Relaxed structures: BaCuZn2

The crystal structure of BaCuZn2 was changed from Cmcm to R-3m or R3m. The composition was held, and the atoms and the lattice relaxed within each structure's symmetry.

BaCuZn2 (Cmcm), relaxed in AM05 (Quantum ESPRESSO):
{"group": "Cmcm", "cell": {"a": 4.089, "b": 11.503, "c": 7.393}, "sites": [["Ba", "4c", 0, 0.0384, 0.75], ["Cu", "4c", 0, 0.232, 0.25], ["Zn", "8f", 0, 0.3086, 0.5654]]}

BaCuZn2 (Cmcm), relaxed in rSCAN (GPAW):
{"group": "Cmcm", "cell": {"a": 4.117, "b": 11.811, "c": 7.497}, "sites": [["Ba", "4c", 0, 0.0351, 0.75], ["Cu", "4c", 0, 0.2339, 0.25], ["Zn", "8f", 0, 0.3044, 0.5661]]}

BaCuZn2 (Cmcm), relaxed in MS1 (VASP):
{"group": "Cmcm", "cell": {"a": 4.133, "b": 11.757, "c": 7.438}, "sites": [["Ba", "4c", 0, 0.0364, 0.75], ["Cu", "4c", 0, 0.2341, 0.25], ["Zn", "8f", 0, 0.3063, 0.5667]]}

BaCuZn2 (Cmcm), relaxed in vdW-DF-C09 (SIESTA):
{"group": "Cmcm", "cell": {"a": 4.16, "b": 11.199, "c": 7.266}, "sites": [["Ba", "4c", 0, 0.0456, 0.75], ["Cu", "4c", 0, 0.2258, 0.25], ["Zn", "8f", 0, 0.3179, 0.564]]}

BaCuZn2 (R-3m), relaxed in PBEsol (GPAW):
{"group": "R-3m", "cell": {"a": 4.283, "c": 17.2}, "sites": [["Ba", "3a", 0, 0, 0], ["Cu", "3b", 0, 0, 0.5], ["Zn", "6c", 0, 0, 0.1903]]}

BaCuZn2 (R-3m), relaxed in rSCAN (GPAW):
{"group": "R-3m", "cell": {"a": 4.311, "c": 17.561}, "sites": [["Ba", "3a", 0, 0, 0], ["Cu", "3b", 0, 0, 0.5], ["Zn", "6c", 0, 0, 0.1888]]}

BaCuZn2 (R-3m), relaxed in vdW-DF-C09 (SIESTA):
{"group": "R-3m", "cell": {"a": 4.284, "c": 16.893}, "sites": [["Ba", "3a", 0, 0, 0], ["Cu", "3b", 0, 0, 0.5], ["Zn", "6c", 0, 0, 0.192]]}

BaCuZn2 (R3m), relaxed in r2SCAN (VASP):
{"group": "R3m", "cell": {"a": 4.331, "c": 17.378}, "sites": [["Ba", "3a", 0, 0, 0.9992], ["Cu", "3a", 0, 0, 0.8125], ["Zn", "3a", 0, 0, 0.1869], ["Zn", "3a", 0, 0, 0.4915]]}

BaCuZn2 (R3m), relaxed in PBEsol (GPAW):
{"group": "R3m", "cell": {"a": 4.302, "c": 17.095}, "sites": [["Ba", "3a", 0, 0, 0.9993], ["Cu", "3a", 0, 0, 0.8122], ["Zn", "3a", 0, 0, 0.1875], ["Zn", "3a", 0, 0, 0.4912]]}

BaCuZn2 (R3m), relaxed in AM05 (Quantum ESPRESSO):
{"group": "R3m", "cell": {"a": 4.289, "c": 17.053}, "sites": [["Ba", "3a", 0, 0, 0.0007], ["Cu", "3a", 0, 0, 0.1876], ["Zn", "3a", 0, 0, 0.5087], ["Zn", "3a", 0, 0, 0.8128]]}

BaCuZn2 (R3m), relaxed in rSCAN (GPAW):
{"group": "R3m", "cell": {"a": 4.328, "c": 17.454}, "sites": [["Ba", "3a", 0, 0, 0.0009], ["Cu", "3a", 0, 0, 0.187], ["Zn", "3a", 0, 0, 0.508], ["Zn", "3a", 0, 0, 0.8139]]}

BaCuZn2 (R3m), relaxed in MS1 (VASP):
{"group": "R3m", "cell": {"a": 4.321, "c": 17.485}, "sites": [["Ba", "3a", 0, 0, 0.9995], ["Cu", "3a", 0, 0, 0.8129], ["Zn", "3a", 0, 0, 0.186], ["Zn", "3a", 0, 0, 0.4917]]}

BaCuZn2 (R3m), relaxed in vdW-DF-C09 (SIESTA):
{"group": "R3m", "cell": {"a": 4.296, "c": 16.783}, "sites": [["Ba", "3a", 0, 0, 0.9991], ["Cu", "3a", 0, 0, 0.809], ["Zn", "3a", 0, 0, 0.1897], ["Zn", "3a", 0, 0, 0.4923]]}
